Relaxed structures: MnRhPdSn

In MnRhPdSn at 15 GPa, every Mn atom was replaced by Ti, Fe, Co or Re. Each began in the structure of MnRhPdSn, and the atoms and the lattice relaxed at 15 GPa within its symmetry.

TiRhPdSn (F-43m), at 15 GPa, relaxed in PBEsol (GPAW):
{"group": "F-43m", "cell": {"a": 6.189}, "sites": [["Pd", "4d", 0.25, 0.25, 0.75], ["Rh", "4c", 0.25, 0.25, 0.25], ["Sn", "4b", 0, 0, 0.5], ["Ti", "4a", 0, 0, 0]]}

FeRhPdSn (F-43m), at 15 GPa, spin-polarized, relaxed in PBEsol (GPAW):
{"group": "F-43m", "cell": {"a": 6.084}, "sites": [["Fe", "4a", 0, 0, 0], ["Pd", "4d", 0.25, 0.25, 0.75], ["Rh", "4c", 0.25, 0.25, 0.25], ["Sn", "4b", 0, 0, 0.5]]}

CoRhPdSn (F-43m), at 15 GPa, spin-polarized, relaxed in PBEsol (GPAW):
{"group": "F-43m", "cell": {"a": 6.038}, "sites": [["Co", "4a", 0, 0, 0], ["Pd", "4d", 0.25, 0.25, 0.75], ["Rh", "4c", 0.25, 0.25, 0.25], ["Sn", "4b", 0, 0, 0.5]]}

ReRhPdSn (F-43m), at 15 GPa, relaxed in PBEsol (GPAW):
{"group": "F-43m", "cell": {"a": 6.188}, "sites": [["Pd", "4d", 0.25, 0.25, 0.75], ["Re", "4a", 0, 0, 0], ["Rh", "4c", 0.25, 0.25, 0.25], ["Sn", "4b", 0, 0, 0.5]]}
